Relaxed structures: Ga3PAsSb

The amount of Bi in Ga3PAsSb was varied, by putting it in place of one Sb atom (site 2 of 2) in cells of 72, 48 and 24 atoms. In each cell the atoms and the lattice relaxed.

Ga3PAsSb (Cm), relaxed in r2SCAN (our DFT code):
{"group": "Cm", "cell": {"a": 21.083, "b": 4.054, "c": 6.683, "beta": 90.01}, "sites": [["As", "2a", 0.2186, 0, 0.6286], ["As", "2a", 0.3904, 0.5, 0.6279], ["Ga", "2a", 0.0634, 0.5, 0.984], ["Ga", "2a", 0.1088, 0, 0.486], ["Ga", "2a", 0.2125, 0, 0.9962], ["Ga", "2a", 0.277, 0.5, 0.5207], ["Ga", "2a", 0.3887, 0.5, 0.9905], ["Ga", "2a", 0.4493, 0, 0.522], ["P", "2a", 0.0591, 0.5, 0.6207], ["P", "2a", 0.1089, 0, 0.1198], ["Sb", "2a", 0.2743, 0.5, 0.13], ["Sb", "2a", 0.449, 0, 0.1295]]}

Ga3PAsSb (Cm), relaxed in PBEsol (our DFT code):
{"group": "Cm", "cell": {"a": 21.035, "b": 4.043, "c": 6.659, "beta": 90.02}, "sites": [["As", "2a", 0.1095, 0, 0.3726], ["As", "2a", 0.2816, 0.5, 0.3717], ["Ga", "2a", 0.0504, 0.5, 0.477], ["Ga", "2a", 0.1113, 0, 0.0091], ["Ga", "2a", 0.223, 0, 0.4784], ["Ga", "2a", 0.2878, 0.5, 0.0035], ["Ga", "2a", 0.3914, 0.5, 0.5148], ["Ga", "2a", 0.4365, 0, 0.0169], ["P", "2a", 0.3915, 0.5, 0.8803], ["P", "2a", 0.4406, 0, 0.3798], ["Sb", "2a", 0.0508, 0.5, 0.8701], ["Sb", "2a", 0.2257, 0, 0.8697]]}

Ga3PAsSb (Cm), relaxed in LDA (GPAW):
{"group": "Cm", "cell": {"a": 20.907, "b": 4.02, "c": 6.622, "beta": 90.02}, "sites": [["As", "2a", 0.2186, 0, 0.6278], ["As", "2a", 0.3903, 0.5, 0.6273], ["Ga", "2a", 0.063, 0.5, 0.9842], ["Ga", "2a", 0.1088, 0, 0.4863], ["Ga", "2a", 0.213, 0, 0.9964], ["Ga", "2a", 0.2771, 0.5, 0.5201], ["Ga", "2a", 0.3887, 0.5, 0.9917], ["Ga", "2a", 0.4492, 0, 0.5212], ["P", "2a", 0.0592, 0.5, 0.6206], ["P", "2a", 0.1086, 0, 0.1205], ["Sb", "2a", 0.2745, 0.5, 0.1302], ["Sb", "2a", 0.449, 0, 0.1296]]}

Ga3PAsSb (Cm), relaxed in HSE06 (our DFT code):
{"group": "Cm", "cell": {"a": 21.118, "b": 4.065, "c": 6.69, "beta": 90.02}, "sites": [["As", "2a", 0.1096, 0, 0.3723], ["As", "2a", 0.2814, 0.5, 0.3716], ["Ga", "2a", 0.0508, 0.5, 0.478], ["Ga", "2a", 0.1112, 0, 0.009], ["Ga", "2a", 0.2231, 0, 0.4793], ["Ga", "2a", 0.2873, 0.5, 0.0034], ["Ga", "2a", 0.3912, 0.5, 0.5138], ["Ga", "2a", 0.4367, 0, 0.0159], ["P", "2a", 0.3911, 0.5, 0.8802], ["P", "2a", 0.4409, 0, 0.3795], ["Sb", "2a", 0.0511, 0.5, 0.8707], ["Sb", "2a", 0.2257, 0, 0.8702]]}

Ga3PAsSb (Cm), relaxed in r2SCANh (our DFT code):
{"group": "Cm", "cell": {"a": 21.037, "b": 4.046, "c": 6.668, "beta": 90.01}, "sites": [["As", "2a", 0.1097, 0, 0.3722], ["As", "2a", 0.2814, 0.5, 0.3715], ["Ga", "2a", 0.0508, 0.5, 0.4781], ["Ga", "2a", 0.1113, 0, 0.0095], ["Ga", "2a", 0.223, 0, 0.4793], ["Ga", "2a", 0.2874, 0.5, 0.0039], ["Ga", "2a", 0.3911, 0.5, 0.5137], ["Ga", "2a", 0.4367, 0, 0.0158], ["P", "2a", 0.391, 0.5, 0.8801], ["P", "2a", 0.4409, 0, 0.3793], ["Sb", "2a", 0.0511, 0.5, 0.8705], ["Sb", "2a", 0.2256, 0, 0.87]]}

Bi substituting for Sb (site 2 of 2) in Ga3PAsSb (Cm), 8.33% Bi, relaxed in r2SCAN (our DFT code):
72
Lattice="0 12.1728 0 -0.0002 0 13.3759 10.5602 -6.0864 -6.6881" pbc="T T T"
Ga 8.261 -2.029 -3.436
Ga 8.261 2.029 -3.436
Ga 8.261 6.086 -3.438
P 9.309 -4.057 -2.537
As 5.948 -2.034 -2.471
P 9.312 0 -2.54
As 5.948 2.034 -2.471
P 9.309 4.057 -2.537
As 5.944 6.086 -2.487
Ga 9.215 -4.053 -0.108
Ga 2.35 0 -0.051
Ga 9.223 0 -0.111
Ga 2.352 4.059 -0.069
Ga 9.215 4.053 -0.108
Ga 2.352 8.114 -0.069
Ga 6.075 -2.032 -0.016
Ga 6.075 2.032 -0.016
Ga 6.075 6.086 -0.03
P 8.26 -2.025 0.801
P 8.26 2.025 0.801
P 8.259 6.086 0.799
Sb 4.766 0 0.875
Sb 1.08 2.032 0.867
Sb 4.764 4.062 0.869
Sb 1.08 6.086 0.866
Sb 4.764 8.111 0.869
Sb 1.08 10.14 0.867
Ga 8.266 -2.029 3.247
Ga 8.266 2.029 3.247
Ga 8.261 6.086 3.25
Ga 4.709 0 3.49
Ga 1.064 2.033 3.489
Ga 4.707 4.062 3.481
Ga 1.071 6.086 3.493
Ga 4.707 8.11 3.481
Ga 1.064 10.14 3.489
P 9.312 -4.058 4.15
P 9.312 0 4.149
P 9.312 4.058 4.15
As 5.948 -2.035 4.191
As 2.305 0 4.182
As 5.948 2.035 4.191
As 2.315 4.057 4.199
As 5.945 6.086 4.205
As 2.315 8.116 4.199
Ga 9.23 -4.062 6.578
Ga 6.102 -2.063 6.64
Ga 2.293 0 6.6
Ga 9.226 0 6.578
Ga 6.102 2.063 6.64
Ga 2.354 4.056 6.623
Ga 9.23 4.062 6.578
Ga 2.354 8.117 6.623
Ga 6.075 6.086 6.662
P 8.273 -2.035 7.488
P 8.273 2.035 7.488
P 8.261 6.086 7.488
Bi 4.756 0 7.567
Sb 1.064 2.038 7.556
Sb 4.767 4.061 7.559
Sb 1.079 6.086 7.552
Sb 4.767 8.112 7.559
Sb 1.064 10.135 7.556
Ga 4.705 0 10.234
Ga 1.069 2.028 10.183
Ga 4.71 4.056 10.174
Ga 1.069 6.086 10.178
Ga 4.71 8.117 10.174
Ga 1.069 10.145 10.183
As 2.306 0 10.903
As 2.315 4.058 10.883
As 2.315 8.115 10.883

Bi substituting for Sb (site 2 of 2) in Ga3PAsSb (Cm), 8.33% Bi, relaxed in PBEsol (our DFT code):
72
Lattice="0 12.1415 0 0.0005 0 13.3262 10.5358 -6.0707 -6.6627" pbc="T T T"
Ga 8.245 -2.024 -3.428
Ga 8.245 2.024 -3.428
Ga 8.245 6.071 -3.43
P 9.28 -4.047 -2.531
As 5.938 -2.029 -2.463
P 9.284 0 -2.534
As 5.938 2.029 -2.463
P 9.28 4.047 -2.531
As 5.934 6.071 -2.48
Ga 9.19 -4.042 -0.114
Ga 9.2 0 -0.117
Ga 2.349 4.049 -0.067
Ga 9.19 4.042 -0.114
Ga 2.349 8.093 -0.067
Ga 6.069 -2.027 -0.012
Ga 2.347 0 -0.046
Ga 6.069 2.027 -0.012
Ga 6.07 6.071 -0.029
P 8.251 -2.019 0.797
P 8.251 2.019 0.798
P 8.25 6.071 0.796
Sb 4.757 0 0.875
Sb 1.073 2.028 0.866
Sb 4.755 4.052 0.868
Sb 1.073 6.071 0.866
Sb 4.755 8.089 0.868
Sb 1.073 10.114 0.866
Ga 8.251 -2.024 3.23
Ga 8.251 2.024 3.23
Ga 8.245 6.071 3.233
Ga 4.696 0 3.485
Ga 1.053 2.029 3.483
Ga 4.694 4.052 3.474
Ga 1.061 6.071 3.487
Ga 4.694 8.089 3.474
Ga 1.053 10.113 3.483
P 9.283 -4.048 4.131
P 9.284 0 4.131
P 9.283 4.048 4.131
As 5.938 -2.03 4.172
As 2.296 0 4.161
As 5.938 2.03 4.172
As 2.307 4.046 4.18
As 5.935 6.071 4.188
As 2.307 8.095 4.18
Ga 9.207 -4.052 6.548
Ga 9.203 0 6.548
Ga 9.207 4.052 6.548
Ga 6.098 -2.058 6.616
Ga 2.287 0 6.576
Ga 6.098 2.058 6.616
Ga 2.351 4.045 6.601
Ga 6.069 6.071 6.64
Ga 2.351 8.097 6.601
P 8.265 -2.029 7.46
Bi 4.745 0 7.541
Sb 1.057 2.033 7.532
P 8.265 2.029 7.46
Sb 4.759 4.049 7.534
Sb 1.073 6.071 7.526
P 8.251 6.071 7.459
Sb 4.759 8.092 7.534
Sb 1.057 10.108 7.532
Ga 4.697 4.045 10.143
Ga 1.059 6.071 10.146
Ga 4.697 8.096 10.143
Ga 4.693 0 10.205
Ga 1.059 2.023 10.153
Ga 1.059 10.119 10.153
As 2.307 4.048 10.838
As 2.307 8.094 10.838
As 2.297 0 10.861

Bi substituting for Sb (site 2 of 2) in Ga3PAsSb (Cm), 8.33% Bi, relaxed in HSE06 (our DFT code):
72
Lattice="0 12.1958 0 0.0022 0 13.3973 10.5726 -6.0979 -6.6969" pbc="T T T"
Ga 8.273 -2.033 -3.441
Ga 8.273 2.033 -3.441
Ga 8.273 6.098 -3.442
P 9.323 -4.065 -2.54
As 5.956 -2.038 -2.475
P 9.326 0 -2.542
As 5.956 2.038 -2.475
P 9.323 4.065 -2.54
As 5.953 6.098 -2.49
Ga 9.227 -4.061 -0.105
Ga 9.235 0 -0.107
Ga 2.351 4.067 -0.065
Ga 9.227 4.061 -0.105
Ga 2.351 8.129 -0.065
Ga 6.075 -2.035 -0.011
Ga 2.35 0 -0.047
Ga 6.075 2.035 -0.011
Ga 6.077 6.098 -0.025
P 8.269 -2.029 0.805
P 8.269 2.029 0.805
P 8.269 6.098 0.803
Sb 4.771 0 0.875
Sb 1.082 2.036 0.866
Sb 4.769 4.07 0.869
Sb 1.08 6.098 0.866
Sb 4.769 8.126 0.869
Sb 1.082 10.16 0.866
Ga 8.278 -2.033 3.254
Ga 8.278 2.033 3.254
Ga 8.274 6.098 3.257
Ga 4.719 0 3.494
Ga 1.071 2.037 3.492
Ga 4.717 4.07 3.484
Ga 1.076 6.098 3.496
Ga 4.717 8.126 3.484
Ga 1.071 10.159 3.492
P 9.327 -4.066 4.158
As 5.958 -2.039 4.199
As 2.311 0 4.19
P 9.327 0 4.158
As 5.958 2.039 4.199
As 2.32 4.065 4.206
P 9.327 4.066 4.158
As 5.954 6.098 4.213
As 2.32 8.131 4.206
Ga 9.242 -4.069 6.593
Ga 2.295 0 6.617
Ga 9.237 0 6.593
Ga 2.354 4.063 6.638
Ga 9.242 4.069 6.593
Ga 2.354 8.132 6.638
Ga 6.101 -2.065 6.659
Ga 6.101 2.065 6.659
Ga 6.077 6.098 6.679
P 8.284 -2.038 7.502
P 8.284 2.038 7.502
P 8.272 6.098 7.502
Bi 4.762 0 7.575
Sb 1.067 2.041 7.567
Sb 4.774 4.069 7.57
Sb 1.082 6.098 7.562
Sb 4.774 8.127 7.57
Sb 1.067 10.155 7.567
Ga 4.717 0 10.242
Ga 1.076 2.032 10.197
Ga 4.721 4.064 10.187
Ga 1.075 6.098 10.191
Ga 4.721 8.132 10.187
Ga 1.076 10.164 10.197
As 2.313 0 10.919
As 2.321 4.066 10.901
As 2.321 8.13 10.901

Bi substituting for Sb (site 2 of 2) in Ga3PAsSb (Cm), 8.33% Bi, relaxed in r2SCANh (our DFT code):
72
Lattice="0 12.1383 0 0.0015 0 13.3533 10.5293 -6.0691 -6.6755" pbc="T T T"
Ga 8.238 -2.023 -3.429
Ga 8.238 2.023 -3.429
Ga 8.238 6.069 -3.43
P 9.286 -4.046 -2.53
As 5.931 -2.028 -2.466
P 9.289 0 -2.533
As 5.931 2.028 -2.466
P 9.286 4.046 -2.53
As 5.928 6.069 -2.481
Ga 9.188 -4.041 -0.104
Ga 2.341 0 -0.05
Ga 9.197 0 -0.107
Ga 2.342 4.047 -0.068
Ga 9.188 4.041 -0.104
Ga 2.342 8.091 -0.068
Ga 6.05 -2.026 -0.015
Ga 6.05 2.026 -0.015
Ga 6.051 6.069 -0.028
P 8.232 -2.02 0.802
P 8.232 2.02 0.802
P 8.232 6.069 0.801
Sb 4.751 0 0.873
Sb 1.077 2.026 0.864
Sb 4.748 4.05 0.867
Sb 1.076 6.069 0.863
Sb 4.748 8.088 0.867
Sb 1.077 10.112 0.864
Ga 8.243 -2.024 3.244
Ga 8.243 2.024 3.244
Ga 8.238 6.069 3.246
Ga 4.699 0 3.481
Ga 1.068 2.027 3.48
Ga 4.697 4.051 3.472
Ga 1.074 6.069 3.483
Ga 4.697 8.088 3.472
Ga 1.068 10.111 3.48
P 9.289 -4.047 4.146
P 9.289 0 4.145
P 9.289 4.047 4.146
As 5.932 -2.029 4.185
As 2.303 0 4.178
As 5.932 2.029 4.185
As 2.312 4.046 4.193
As 5.929 6.069 4.199
As 2.312 8.093 4.193
Ga 9.204 -4.05 6.572
Ga 6.076 -2.057 6.632
Ga 2.286 0 6.592
Ga 9.199 0 6.571
Ga 6.076 2.057 6.632
Ga 2.345 4.044 6.613
Ga 9.204 4.05 6.572
Ga 2.345 8.094 6.613
Ga 6.051 6.069 6.653
P 8.246 -2.029 7.478
Sb 1.062 2.032 7.543
P 8.246 2.029 7.478
Sb 4.753 4.05 7.546
Sb 1.077 6.069 7.538
P 8.235 6.069 7.477
Sb 4.753 8.088 7.546
Sb 1.062 10.107 7.543
Bi 4.742 0 7.552
Ga 4.696 0 10.21
Ga 1.073 2.022 10.162
Ga 4.7 4.045 10.153
Ga 1.073 6.069 10.157
Ga 4.7 8.094 10.153
Ga 1.073 10.116 10.162
As 2.304 0 10.884
As 2.313 4.046 10.866
As 2.313 8.092 10.866

Bi substituting for Sb (site 2 of 2) in Ga3PAsSb (Cm), 12.5% Bi, relaxed in r2SCAN (our DFT code):
48
Lattice="0.002 -8.1072 -6.6918 0.0003 -8.1067 6.6912 -10.5848 2.0283 0.0014" pbc="T T T"
P -2.298 -8.107 -5.891
Sb -5.81 -6.084 -5.814
Ga -2.296 -8.107 -3.441
Ga -2.299 -4.052 -3.441
Ga -5.865 -10.138 -3.203
Ga -9.517 -8.108 -3.199
Ga -5.865 -6.079 -3.196
Ga -9.52 -4.047 -3.199
As -4.618 -12.155 -2.473
As -8.261 -10.13 -2.493
P -1.248 -10.134 -2.539
As -4.617 -8.112 -2.501
As -8.272 -6.077 -2.508
P -1.251 -6.078 -2.539
As -4.619 -4.045 -2.501
As -8.262 -2.025 -2.493
Ga -8.228 -14.184 -0.053
Ga -1.339 -14.187 -0.115
Ga -8.217 -10.133 -0.071
Ga -1.336 -10.144 -0.11
Ga -4.462 -8.144 -0.052
Ga -8.283 -6.079 -0.09
Ga -1.346 -6.073 -0.11
Ga -4.469 -4.018 -0.052
Ga -8.223 -2.028 -0.07
Ga -1.332 -2.023 -0.113
Ga -4.489 -12.165 -0.018
Ga -4.487 -0.002 -0.017
P -2.306 -12.165 0.801
P -2.292 -8.113 0.8
P -2.301 -4.042 0.801
Sb -9.509 -12.153 0.866
Sb -5.808 -10.138 0.873
Sb -9.512 -8.119 0.871
Bi -5.82 -6.084 0.881
Sb -9.52 -4.043 0.87
Sb -5.813 -2.025 0.874
Sb -9.505 -0.003 0.868
Ga -2.302 -8.107 3.254
Ga -2.305 -4.051 3.255
Ga -5.867 -10.126 3.488
Ga -9.514 -8.104 3.501
Ga -9.515 -4.05 3.5
Ga -5.87 -6.079 3.551
P -1.251 -6.078 4.149
P -1.248 -10.132 4.15
As -4.618 -8.11 4.219
As -8.272 -6.076 4.216

Bi substituting for Sb (site 2 of 2) in Ga3PAsSb (Cm), 12.5% Bi, relaxed in PBEsol (our DFT code):
48
Lattice="0.0021 -8.0848 -6.6676 0.0016 -8.0843 6.6671 -10.5585 2.0236 0.0005" pbc="T T T"
P -2.282 -8.084 -5.87
Sb -5.794 -6.068 -5.792
Ga -2.286 -8.085 -3.435
Ga -2.29 -4.041 -3.435
Ga -5.852 -10.11 -3.187
Ga -9.501 -8.085 -3.183
Ga -5.852 -6.062 -3.179
Ga -9.504 -4.034 -3.183
As -4.602 -12.12 -2.465
As -8.242 -10.101 -2.489
P -1.251 -10.106 -2.533
As -4.601 -8.09 -2.495
As -8.254 -6.059 -2.505
P -1.254 -6.061 -2.533
As -4.604 -4.034 -2.495
As -8.245 -2.018 -2.488
Ga -1.337 -14.147 -0.121
Ga -8.193 -10.103 -0.069
Ga -1.334 -10.116 -0.116
Ga -4.441 -8.122 -0.051
Ga -8.264 -6.061 -0.089
Ga -1.345 -6.055 -0.116
Ga -4.45 -4.007 -0.051
Ga -8.201 -2.021 -0.068
Ga -1.331 -2.017 -0.119
Ga -8.205 -14.143 -0.049
Ga -4.47 -12.132 -0.014
Ga -4.468 -0.003 -0.014
P -2.29 -12.132 0.798
P -2.274 -8.091 0.796
P -2.286 -4.03 0.798
Sb -9.489 -12.116 0.865
Sb -5.79 -10.11 0.872
Sb -9.492 -8.096 0.87
Bi -5.805 -6.068 0.879
Sb -9.501 -4.029 0.869
Sb -5.797 -2.021 0.872
Sb -9.486 -0.002 0.866
Ga -2.293 -8.084 3.236
Ga -2.296 -4.04 3.237
Ga -5.852 -10.097 3.481
Ga -9.496 -8.08 3.494
Ga -5.856 -6.062 3.546
Ga -9.498 -4.037 3.493
P -1.25 -10.104 4.131
P -1.253 -6.061 4.13
As -4.601 -8.088 4.203
As -8.254 -6.058 4.199

Bi substituting for Sb (site 2 of 2) in Ga3PAsSb (Cm), 12.5% Bi, relaxed in HSE06 (our DFT code):
48
Lattice="-0.0013 -8.135 -6.7008 0.0013 -8.1352 6.7011 -10.5708 2.0338 -0.0021" pbc="T T T"
P -2.297 -8.135 -5.899
Sb -5.802 -6.102 -5.827
Ga -2.296 -8.136 -3.448
Ga -2.297 -4.067 -3.449
Ga -5.854 -10.175 -3.218
Ga -9.5 -8.139 -3.212
Ga -5.853 -6.102 -3.209
Ga -9.502 -4.064 -3.213
As -4.617 -12.199 -2.476
As -8.252 -10.169 -2.498
P -1.249 -10.171 -2.542
As -4.616 -8.141 -2.502
As -8.262 -6.101 -2.511
P -1.251 -6.1 -2.542
As -4.618 -4.061 -2.502
As -8.252 -2.035 -2.498
Ga -1.339 -14.236 -0.109
Ga -8.214 -10.168 -0.066
Ga -1.337 -10.179 -0.106
Ga -8.278 -6.101 -0.084
Ga -1.347 -6.095 -0.106
Ga -8.22 -2.036 -0.066
Ga -1.332 -2.03 -0.108
Ga -8.225 -14.235 -0.049
Ga -4.497 -12.206 -0.011
Ga -4.472 -8.169 -0.042
Ga -4.479 -4.031 -0.042
Ga -4.493 0.002 -0.011
P -2.303 -12.207 0.803
P -2.29 -8.141 0.801
P -2.298 -4.057 0.802
Sb -9.493 -12.196 0.862
Sb -5.797 -10.174 0.869
Sb -9.497 -8.147 0.867
Bi -5.81 -6.101 0.872
Sb -9.504 -4.058 0.866
Sb -5.802 -2.026 0.868
Sb -9.489 -0.003 0.863
Ga -2.299 -8.136 3.256
Ga -2.301 -4.067 3.257
Ga -5.853 -10.163 3.483
Ga -9.495 -8.135 3.497
Ga -5.855 -6.102 3.539
Ga -9.496 -4.068 3.496
P -1.246 -10.169 4.157
As -4.615 -8.14 4.225
As -8.259 -6.101 4.22
P -1.248 -6.101 4.156

Bi substituting for Sb (site 2 of 2) in Ga3PAsSb (Cm), 12.5% Bi, relaxed in r2SCANh (our DFT code):
48
Lattice="-0.001 -8.0986 -6.6804 0.0009 -8.0988 6.6806 -10.5322 2.0246 -0.0015" pbc="T T T"
P -2.291 -8.098 -5.88
Sb -5.782 -6.075 -5.807
Ga -2.288 -8.1 -3.437
Ga -2.29 -4.049 -3.437
Ga -5.833 -10.129 -3.207
Ga -9.464 -8.103 -3.202
Ga -5.833 -6.074 -3.198
Ga -9.466 -4.046 -3.203
As -4.601 -12.144 -2.468
As -8.22 -10.123 -2.489
P -1.243 -10.125 -2.533
As -4.6 -8.105 -2.494
As -8.231 -6.074 -2.502
P -1.245 -6.073 -2.533
As -4.601 -4.043 -2.494
As -8.221 -2.026 -2.489
Ga -8.193 -14.171 -0.051
Ga -1.334 -14.173 -0.109
Ga -8.183 -10.123 -0.068
Ga -1.332 -10.134 -0.105
Ga -8.248 -6.074 -0.087
Ga -1.342 -6.067 -0.105
Ga -8.188 -2.027 -0.068
Ga -1.327 -2.021 -0.108
Ga -4.481 -12.152 -0.014
Ga -4.455 -8.133 -0.046
Ga -4.461 -4.012 -0.046
Ga -4.476 0.002 -0.014
P -2.297 -12.153 0.801
P -2.283 -8.105 0.8
P -2.292 -4.039 0.801
Sb -9.458 -12.141 0.861
Sb -5.777 -10.128 0.868
Sb -9.462 -8.111 0.866
Bi -5.79 -6.074 0.872
Sb -9.47 -4.04 0.865
Sb -5.782 -2.018 0.868
Sb -9.454 -0.004 0.862
Ga -2.292 -8.099 3.247
Ga -2.294 -4.048 3.248
Ga -5.833 -10.118 3.474
Ga -9.459 -8.099 3.486
Ga -5.835 -6.075 3.53
Ga -9.46 -4.05 3.485
P -1.241 -10.124 4.146
P -1.243 -6.074 4.145
As -4.599 -8.103 4.213
As -8.228 -6.074 4.209

Bi substituting for Sb (site 2 of 2) in Ga3PAsSb (Cm), 25% Bi, relaxed in r2SCAN (our DFT code):
24
Lattice="0.0016 -4.0605 -6.7042 -0.0001 -4.0601 6.704 -10.5951 2.0321 0.0014" pbc="T T T"
P -2.302 -4.055 -5.901
Ga -2.3 -4.061 -3.447
Ga -9.525 -4.064 -3.205
Ga -5.865 -2.029 -3.202
P -1.247 -6.09 -2.546
As -4.617 -4.059 -2.489
As -8.278 -2.027 -2.521
P -1.252 -2.028 -2.546
Ga -1.332 -6.096 -0.113
Ga -8.294 -2.027 -0.102
Ga -1.347 -2.023 -0.114
Ga -8.233 -6.089 -0.05
Ga -4.466 -4.089 -0.038
Ga -4.474 0.024 -0.04
P -2.29 -4.065 0.801
Sb -5.81 -6.093 0.879
Sb -9.52 -4.061 0.872
Bi -5.837 -2.034 0.883
Sb -9.531 0.006 0.869
Ga -2.3 -4.058 3.255
Ga -9.527 -4.05 3.501
Ga -5.878 -2.028 3.551
As -4.618 -4.059 4.213
As -8.279 -2.026 4.229

Bi substituting for Sb (site 2 of 2) in Ga3PAsSb (Cm), 25% Bi, relaxed in PBEsol (our DFT code):
24
Lattice="0.0012 -4.0502 -6.681 0.001 -4.0494 6.6806 -10.5661 2.0278 0.0002" pbc="T T T"
P -2.287 -4.045 -5.882
Ga -2.29 -4.051 -3.442
Ga -9.505 -4.053 -3.19
Ga -5.849 -2.023 -3.186
P -1.25 -6.074 -2.54
As -4.6 -4.047 -2.482
As -8.258 -2.02 -2.521
P -1.255 -2.023 -2.541
Ga -1.33 -6.081 -0.119
Ga -8.274 -2.02 -0.104
Ga -1.347 -2.017 -0.12
Ga -8.208 -6.072 -0.044
Ga -4.445 -4.08 -0.035
Ga -4.456 0.021 -0.037
P -2.272 -4.054 0.797
Sb -5.79 -6.079 0.877
Sb -9.499 -4.049 0.87
Bi -5.822 -2.032 0.881
Sb -9.51 0.007 0.867
Ga -2.289 -4.047 3.237
Ga -9.507 -4.036 3.494
Ga -5.863 -2.022 3.546
As -4.6 -4.047 4.196
As -8.259 -2.019 4.214

Bi substituting for Sb (site 2 of 2) in Ga3PAsSb (Cm), 25% Bi, relaxed in LDA (GPAW):
24
Lattice="0.0011 -4.0265 -6.6419 0.0009 -4.0259 6.6416 -10.4981 2.0158 0.0003" pbc="T T T"
P -2.275 -4.022 -5.842
Ga -2.279 -4.027 -3.415
Ga -9.435 -4.029 -3.183
Ga -5.813 -2.011 -3.178
P -1.239 -6.039 -2.523
As -4.575 -4.024 -2.47
As -8.201 -2.008 -2.505
P -1.244 -2.011 -2.524
Ga -1.313 -6.045 -0.111
Ga -8.217 -2.009 -0.094
Ga -1.328 -2.006 -0.112
Ga -8.156 -6.037 -0.038
Ga -4.435 -4.055 -0.034
Ga -4.445 0.02 -0.036
P -2.26 -4.031 0.798
Sb -5.757 -6.043 0.871
Sb -9.433 -4.026 0.863
Bi -5.786 -2.019 0.874
Sb -9.444 0.006 0.86
Ga -2.278 -4.023 3.225
Ga -9.436 -4.013 3.462
Ga -5.826 -2.01 3.511
As -4.576 -4.024 4.169
As -8.202 -2.008 4.188

Bi substituting for Sb (site 2 of 2) in Ga3PAsSb (Cm), 25% Bi, relaxed in HSE06 (our DFT code):
24
Lattice="-0.0021 -4.0749 -6.7091 0.0023 -4.0747 6.709 -10.5697 2.0376 -0.0034" pbc="T T T"
P -2.299 -4.071 -5.906
Ga -2.299 -4.076 -3.453
Ga -9.497 -4.081 -3.22
Ga -5.846 -2.037 -3.218
P -1.248 -6.113 -2.546
As -4.614 -4.075 -2.489
As -8.259 -2.037 -2.522
P -1.251 -2.036 -2.547
Ga -1.331 -6.119 -0.106
Ga -8.279 -2.037 -0.094
Ga -1.345 -2.031 -0.108
Ga -8.218 -6.113 -0.046
Ga -4.474 -4.1 -0.026
Ga -4.482 0.024 -0.028
P -2.284 -4.079 0.801
Sb -5.79 -6.112 0.872
Sb -9.491 -4.079 0.864
Bi -5.815 -2.039 0.87
Sb -9.5 0.004 0.861
Ga -2.295 -4.073 3.254
Ga -9.496 -4.068 3.491
Ga -5.855 -2.037 3.532
As -4.612 -4.074 4.218
As -8.258 -2.037 4.229

Bi substituting for Sb (site 2 of 2) in Ga3PAsSb (Cm), 25% Bi, relaxed in r2SCANh (our DFT code):
24
Lattice="-0.0015 -4.056 -6.6895 0.0018 -4.0557 6.6894 -10.5339 2.0284 -0.0025" pbc="T T T"
P -2.293 -4.051 -5.888
Ga -2.292 -4.057 -3.442
Ga -9.463 -4.062 -3.21
Ga -5.827 -2.027 -3.206
P -1.242 -6.084 -2.537
As -4.598 -4.056 -2.481
As -8.23 -2.027 -2.514
P -1.246 -2.027 -2.538
Ga -1.326 -6.091 -0.106
Ga -8.25 -2.027 -0.097
Ga -1.34 -2.022 -0.108
Ga -8.188 -6.085 -0.049
Ga -4.456 -4.082 -0.031
Ga -4.464 0.025 -0.033
P -2.278 -4.061 0.8
Sb -5.771 -6.083 0.872
Sb -9.46 -4.06 0.863
Bi -5.796 -2.029 0.87
Sb -9.469 0.005 0.861
Ga -2.289 -4.054 3.245
Ga -9.463 -4.049 3.482
Ga -5.837 -2.027 3.524
As -4.596 -4.054 4.206
As -8.229 -2.027 4.218
